Crystal record: Sc3InCr2O12 (Amm2)

This crystal was modelled from Lu2MoO6 (I-42m) by replacing Lu by In, then replacing Mo by Cr, then replacing 75% of the In by Sc in an ordered pattern.

Method
Structure relaxed by r2SCAN in the program VASP. Also run on that structure: G0W0@r2SCAN (VASP).

Computing times, on virtual CPUs of a shared Intel Xeon server
Method | k-points | One run
r2SCAN (VASP) | 4×4×4 | 4.6 min on 6 CPUs
LAK (VASP) | 4×4×4 | 7.2 min on 2 CPUs
HSE06 (VASP) | 2×2×2 | 3.7 min on 16 CPUs
DD-r2SCANH (VASP) | 2×2×2 | 3.8 min on 16 CPUs
G0W0@r2SCAN (VASP) | 3×3×3 | 41 min on 16 CPUs
evGW0@PBEsol (VASP) | 2×2×2 | 15 min on 16 CPUs
One run is the wall time to compute the 18-atom cell from scratch, at fixed geometry with those k-points, plus any analysis of its bands, orbitals and charges, which differs between methods. One run of DD-r2SCANH (VASP) leaves out the run for its permittivity.

The G0W0@r2SCAN gap is rough, as its basis and k-mesh aren't fully converged. The properties listed below are for a state with no moment on Cr. Optical values are for the mean permittivity over polarisations, from direct transitions, broadened by 0.1 eV or more, and lack excitons, local fields and phonons. They have a k-mesh of their own (6×6×6), which can leave them a few per cent off. For G0W0@r2SCAN they come from the transitions of r2SCAN, all moved by the difference between the direct gaps, which can jump by a few tenths of an eV where that gap changes its k-point or its bands. The onset of absorption is not the band gap. In tests on known crystals, it was typically 23% too low in PBEsol and 8% too low in r2SCAN.

Structure
The crystal is orthorhombic (Amm2). Its primitive cell in extended XYZ format, in Å:
18
Lattice="3.8728 3.8728 0 -3.8883 3.8883 0 -1.9364 -1.9364 7.0733" pbc="T T T"
O 1.934 3.847 3.556
O -1.95 3.914 3.556
O 0.026 1.938 3.556
O -0.041 5.823 3.556
O 0.925 2.948 0.999
O -2.955 2.955 0.975
O -2.876 1.012 6.074
O 1.003 1.003 6.065
O -0.94 4.813 0.999
O -0.933 0.933 0.975
O -1.012 2.876 6.074
O -1.003 -1.003 6.065
Cr 1.936 1.936 7.057
Cr -0.008 3.881 0.001
Sc -0.008 3.881 4.461
Sc 0 0 4.46
Sc 1.936 1.936 2.623
In -1.944 1.944 2.607

Properties
Property | r2SCAN | G0W0@r2SCAN
Band gap (eV) | 2.13 | 3.77
Formation energy (eV/atom) | −2.563 | n/a
Volume per atom (Å³) | 11.84 | n/a
Onset of strong absorption (10 per μm), in eV | 2.71 | 4.29

In r2SCAN the gap is direct in this ordered cell; the valence edge is mainly O p; the conduction edge is mainly Cr d. The self-consistent evGW0@PBEsol in the program VASP gives a band gap of 4.36 eV.

Stability
At 0 K, the machine-learned potential PET-MAD-S 1.6 finds no imaginary vibration in a supercell of 72 atoms. Its r2SCAN energy of mixing from In2CrO6 and Sc2CrO6 in the I-42m structure is +8 meV/atom.